Relaxed structures: FeAs

The outermost plane of As on both faces of a (001) film of FeAs was replaced by P, Sb or Bi. The film has 12 atoms in its cell. They relaxed, at the in-plane lattice that an earlier step gave it.

A (001) film of FeAs, about 9 Å thick, spin-polarized, not the ground state, relaxed in PBEsol (doubtful):
12
Lattice="5.3315 0 0 0 3.2509 0 0 0 20.9782" pbc="T T F"
As 3.641 0.813 6.359
Fe 5.191 2.438 7.31
Fe 2.761 2.438 7.83
As 1.147 0.813 8.469
As 4.278 2.438 9.508
Fe 2.692 0.813 10.202
Fe 0.027 0.813 10.776
As 1.612 2.438 11.47
As 3.812 0.813 12.509
Fe 0.095 2.438 13.149
Fe 2.525 2.438 13.668
As 0.975 0.813 14.619

A (001) film of FeAs, about 9 Å thick, with P for the outermost As, spin-polarized, relaxed in PBEsol:
12
Lattice="5.3315 0 0 0 3.2509 0 0 0 21.2629" pbc="T T F"
P 3.702 0.813 6.839
Fe 5.16 2.438 7.429
Fe 2.755 2.438 8.002
As 1.12 0.813 8.629
As 4.282 2.438 9.668
Fe 2.69 0.813 10.348
Fe 0.025 0.813 10.915
As 1.616 2.438 11.595
As 3.786 0.813 12.634
Fe 0.089 2.438 13.261
Fe 2.495 2.438 13.834
P 1.036 0.813 14.424

A (001) film of FeAs, about 9 Å thick, with Sb for the outermost As, spin-polarized, relaxed in PBEsol:
12
Lattice="5.3315 0 0 0 3.2509 0 0 0 21.2629" pbc="T T F"
Sb 3.554 0.813 6.096
Fe 5.185 2.438 7.432
Fe 2.773 2.438 8.011
As 1.155 0.813 8.568
As 4.329 2.438 9.662
Fe 2.714 0.813 10.285
Fe 0.048 0.813 10.978
As 1.663 2.438 11.601
As 3.821 0.813 12.695
Fe 0.107 2.438 13.252
Fe 2.52 2.438 13.831
Sb 0.888 0.813 15.167

A (001) film of FeAs, about 9 Å thick, with Bi for the outermost As, spin-polarized, relaxed in PBEsol:
12
Lattice="5.3315 0 0 0 3.2509 0 0 0 21.2629" pbc="T T F"
Bi 3.528 0.813 5.957
Fe 5.198 2.438 7.433
Fe 2.768 2.438 8.021
As 1.158 0.813 8.56
As 4.338 2.438 9.662
Fe 2.72 0.813 10.276
Fe 0.054 0.813 10.987
As 1.672 2.438 11.6
As 3.824 0.813 12.703
Fe 0.102 2.438 13.242
Fe 2.532 2.438 13.83
Bi 0.862 0.813 15.306
